Crystal record: Sr2NiF6 (Cmce)

This crystal was derived from Sr2CuF6 (Cmce) by replacing Cu by Ni.

GPAW relaxed the cell in PBEsol, with GPAW's PBE PAW data sets, plane waves to 600 eV, Gaussian smearing of 0.02 eV. That geometry also served for the hybrid HSE06 (VASP). A copy was also relaxed with the machine-learned potential SevenNet-0.

Computing times, on virtual CPUs of a shared Intel Xeon server
Method | k-points | One run
PBEsol (GPAW) | 4×4×4 | 3.9 min on 8 CPUs
HSE06 (VASP) | 2×2×2 | not given
G0W0@r2SCAN (VASP) | 2×2×2 | not given
SevenNet-0 | n/a | under 1 s on 1 CPU
PBEsol+DMFT (w2dynamics) | 6×6×6 | not given
One run is the wall time to compute the 18-atom cell from scratch, at fixed geometry with those k-points, plus any analysis of its bands, orbitals and charges, which differs between methods. DMFT's k-points and times are for primitive cells, which can have fewer atoms, and one run covers its bands and all the iterations of its loop.

A machine-learned potential finds that this structure, once disturbed, distorts and gains at least 17 meV per atom. Bulk Sr2NiF6 was computed with parallel spins. At its relaxed geometry under PBEsol, one antiparallel start ends about 45 meV per magnetic atom higher, and no other order was tried.

Orthorhombic, Cmce (No. 64), with a = 16.473 Å, b = 5.663 Å, c = 5.662 Å
F 8e (1/4, 0.245, 1/4), 16g (0.0793, 0.323, 0.323)
Ni 4a (0, 0, 0)
Sr 8d (0.3382, 0, 0)

Sr has 8 F at 2.46 to 2.49 Å; Ni has 4 F at 1.93 Å.

Property | PBEsol | HSE06 | SevenNet-0
Band gap (eV) | 0.32 | 4.90 | n/a
Formation energy (eV/atom) | −3.093 | n/a | n/a
Spin moment per atom (μB) | 0.22 | 0.22 | n/a
Volume per atom (Å³) | 14.67 | n/a | 15.62

In PBEsol the valence edge is mainly Ni d; the conduction edge is mainly Ni d. Dynamical mean-field theory (PBEsol+DMFT in w2dynamics; U = 8.9 eV and J = 0.93 eV on Ni d; a static U of 12 eV on F p) describes the paramagnet at 600 K. Such results depend on U and J, and a gap is typically 0.6 eV off. The paramagnet is an insulator, whose states are 73% Ni d just below the gap and 89% just above. It has a gap of about 6.4 eV and unscreened d moments of up to 1.9 μB.

At 0 K, SevenNet-0 finds it unstable, with imaginary vibration at the zone centre (down to 96i cm⁻¹).